Computed properties of TiMo2Al (Ama2)

This crystal was modelled from NbMo2Al (Ama2; itself made from Mo3Al by substitution) by replacing Nb by Ti.

VASP relaxed the cell in r2SCAN, with PBE PAW potentials (Al, Ti_sv, Mo_sv), a 450 eV cutoff, Gaussian smearing of 0.1 eV. That geometry also served for PBE (GPAW). A copy was also relaxed with PBEsol (VASP) and the machine-learned potential MACE-MPA-0.

Computing times, on virtual CPUs of a shared server
Method | k-points | One run
r2SCAN (VASP) | 7×7×7 | not given
PBEsol (VASP) | 7×7×7 | not given
PBE (GPAW) | 7×7×7 | 3.6 min on 2 CPUs
SCAN (VASP) | 7×7×7 | not given
MACE-MPA-0 | n/a | under 1 s on 1 CPU
One run is the wall time to compute the 8-atom cell from scratch, at fixed geometry with those k-points, plus any analysis of its bands, orbitals and charges, which differs between methods.

The density of states is a broadened average over interpolated bands, and can be 20% or more from the value at the Fermi level itself.

The crystal is orthorhombic (Ama2). Its primitive cell in extended XYZ format, in Å:
8
Lattice="5.0057 0 0 0 3.4933 3.5343 0 -3.4933 3.5343" pbc="T T T"
Al 3.754 1.742 1.765
Al 1.251 -1.742 1.765
Ti 3.754 -2.588 2.683
Ti 1.251 2.588 2.683
Mo 3.754 2.59 4.417
Mo 1.251 -2.59 4.417
Mo 0 0 3.505
Mo 2.503 0 3.505

Property | Method and value
Formation energy (eV/atom) | r2SCAN gives −0.278, PBEsol gives −0.259, MACE-MPA-0 gives −0.325
Volume per atom (Å³) | r2SCAN gives 15.45, PBEsol gives 15.14, MACE-MPA-0 gives 15.50
Bulk modulus (GPa) | MACE-MPA-0 gives 201
Density of states at E_F (states/eV per atom) | r2SCAN gives 0.90, PBEsol gives 0.97, PBE gives 1.00

It has no band gap in r2SCAN, and the states at the Fermi level are mainly Mo d and Ti d.

At 0 K, MACE-MPA-0 finds no imaginary vibration in a supercell of 64 atoms.